Relaxed structures: GaAlSb2

In GaAlSb2, a fraction x of the Ga atoms was replaced by In. Every composition used one cell of 12 atoms with 3 of these sites, and the atoms and the lattice relaxed.

GaAlSb2 (C2), relaxed in PBE (VASP):
{"group": "C2", "cell": {"a": 6.227, "b": 6.215, "c": 6.226, "beta": 90.06}, "sites": [["Al", "2a", 0, 0.0003, 0], ["Ga", "2b", 0, 0.4999, 0.5], ["Sb", "4c", 0.2498, 0.7499, 0.2502]]}

InAlSb2 (C2), relaxed in PBE (VASP):
{"group": "C2", "cell": {"a": 6.423, "b": 6.412, "c": 6.441, "beta": 90.05}, "sites": [["Al", "2a", 0, 0.0004, 0], ["In", "2b", 0, 0.4998, 0.5], ["Sb", "4c", 0.2497, 0.7499, 0.2327]]}
